Relaxed structures: CoPS

In CoPS, every P atom was replaced by As or Sb. Each began in the structure of CoPS, and the atoms and the lattice relaxed within its symmetry.

CoAsS (P21/c), relaxed in r2SCAN (VASP):
{"group": "P2_1/c", "cell": {"a": 5.732, "b": 5.552, "c": 5.722, "beta": 104.99}, "sites": [["As", "4e", 0.1451, 0.1248, 0.8552], ["Co", "4e", 0.2594, 0.505, 0.7568], ["S", "4e", 0.3516, 0.6252, 0.151]]}

CoAsS (P21/c), relaxed in PBEsol (VASP):
{"group": "P2_1/c", "cell": {"a": 5.679, "b": 5.502, "c": 5.669, "beta": 104.78}, "sites": [["As", "4e", 0.1441, 0.1271, 0.856], ["Co", "4e", 0.2616, 0.5067, 0.7577], ["S", "4e", 0.354, 0.6278, 0.1483]]}

CoSbS (P21/c), relaxed in r2SCAN (VASP):
{"group": "P2_1/c", "cell": {"a": 6.027, "b": 5.814, "c": 6.036, "beta": 105.67}, "sites": [["Co", "4e", 0.2744, 0.5154, 0.7636], ["S", "4e", 0.3608, 0.632, 0.1439], ["Sb", "4e", 0.148, 0.1271, 0.8558]]}

CoSbS (P21/c), relaxed in PBEsol (VASP):
{"group": "P2_1/c", "cell": {"a": 5.978, "b": 5.752, "c": 5.983, "beta": 105.97}, "sites": [["Co", "4e", 0.2772, 0.5182, 0.7642], ["S", "4e", 0.3629, 0.6347, 0.1409], ["Sb", "4e", 0.1479, 0.1291, 0.8556]]}

CoAsS (P21/c), held on the lattice of CoPS, relaxed in r2SCAN (VASP):
{"group": "P2_1/c", "cell": {"a": 5.565, "b": 5.395, "c": 5.533, "beta": 104.24}, "sites": [["As", "4e", 0.1445, 0.1263, 0.8552], ["Co", "4e", 0.2609, 0.5062, 0.7577], ["S", "4e", 0.3531, 0.6267, 0.1504]]}

CoAsS (P21/c), held on the lattice of CoPS, relaxed in PBEsol (VASP):
{"group": "P2_1/c", "cell": {"a": 5.504, "b": 5.345, "c": 5.476, "beta": 103.87}, "sites": [["As", "4e", 0.1436, 0.1283, 0.8558], ["Co", "4e", 0.2626, 0.5076, 0.7582], ["S", "4e", 0.3551, 0.629, 0.1479]]}
